Relaxed structures: Rh3Ni

Films of Rh3Ni with (100) faces were cut to different thicknesses. Each has the bulk's composition, and bare surfaces. The in-plane lattice was held at the bulk's, and all atoms relaxed.

The (100) surface of Rh3Ni (I4/mmm), 3.7 Å film, spin-polarized, relaxed in PBEsol:
8
Lattice="3.7085 0 0 0 7.4514 0 0 0 14.8543" pbc="T T F"
Rh 1.854 0 6.545
Rh 0 1.877 6.556
Rh 0 5.575 6.556
Ni 1.854 3.726 6.654
Ni 0 0 8.201
Rh 1.854 1.849 8.298
Rh 0 3.726 8.31
Rh 1.854 5.602 8.298

The (100) surface of Rh3Ni (I4/mmm), 3.7 Å film, spin-polarized, relaxed in r2SCAN (doubtful):
8
Lattice="3.738 0 0 0 7.4839 0 0 0 14.8543" pbc="T T F"
Rh 1.869 0 6.418
Rh 0 1.965 6.514
Rh 0 5.519 6.514
Ni 1.869 3.742 6.828
Ni 0 0 8.026
Rh 1.869 1.777 8.341
Rh 1.869 5.706 8.341
Rh 0 3.742 8.437

The (100) surface of Rh3Ni (I4/mmm), 5.6 Å film, spin-polarized, relaxed in PBEsol:
12
Lattice="3.7085 0 0 0 7.4514 0 0 0 16.7085" pbc="T T F"
Rh 1.854 0 6.572
Rh 0 1.856 6.552
Ni 1.854 3.726 6.635
Rh 0 5.595 6.552
Ni 0 0 8.354
Rh 1.854 1.859 8.354
Rh 0 3.726 8.354
Rh 1.854 5.593 8.354
Rh 1.854 0 10.136
Ni 1.854 3.726 10.074
Rh 0 1.856 10.156
Rh 0 5.595 10.156

The (100) surface of Rh3Ni (I4/mmm), 5.6 Å film, spin-polarized, relaxed in r2SCAN (doubtful):
12
Lattice="3.738 0 0 0 7.4839 0 0 0 16.7085" pbc="T T F"
Rh 0 1.87 6.534
Rh 0 5.613 6.534
Rh 1.869 0 6.575
Ni 1.869 3.742 6.617
Ni 0 0 8.354
Rh 1.869 1.877 8.354
Rh 0 3.742 8.354
Rh 1.869 5.607 8.354
Rh 1.869 0 10.134
Ni 1.869 3.742 10.092
Rh 0 1.87 10.175
Rh 0 5.613 10.175

The (100) surface of Rh3Ni (I4/mmm), 7.4 Å film, spin-polarized, relaxed in PBEsol:
16
Lattice="3.7085 0 0 0 7.4514 0 0 0 18.5628" pbc="T T F"
Rh 0 1.846 6.534
Rh 0 5.605 6.534
Rh 1.854 0 6.602
Ni 1.854 3.726 6.619
Rh 1.854 1.876 8.345
Rh 0 3.726 8.347
Rh 1.854 5.576 8.345
Ni 0 0 8.364
Rh 1.854 0 10.215
Rh 0 1.85 10.218
Ni 1.854 3.726 10.199
Rh 0 5.601 10.218
Ni 0 0 11.944
Rh 1.854 1.88 12.028
Rh 0 3.726 11.961
Rh 1.854 5.572 12.028

The (100) surface of Rh3Ni (I4/mmm), 7.4 Å film, spin-polarized, relaxed in r2SCAN (doubtful):
16
Lattice="3.738 0 0 0 7.4839 0 0 0 18.5628" pbc="T T F"
Rh 1.869 0 6.537
Rh 0 1.872 6.502
Rh 0 5.612 6.502
Ni 1.869 3.742 6.608
Ni 0 0 8.309
Rh 1.869 1.86 8.333
Rh 0 3.742 8.335
Rh 1.869 5.624 8.333
Rh 1.869 0 10.227
Rh 0 1.882 10.229
Rh 0 5.602 10.229
Ni 1.869 3.742 10.254
Ni 0 0 11.955
Rh 0 3.742 12.026
Rh 1.869 1.87 12.061
Rh 1.869 5.614 12.061
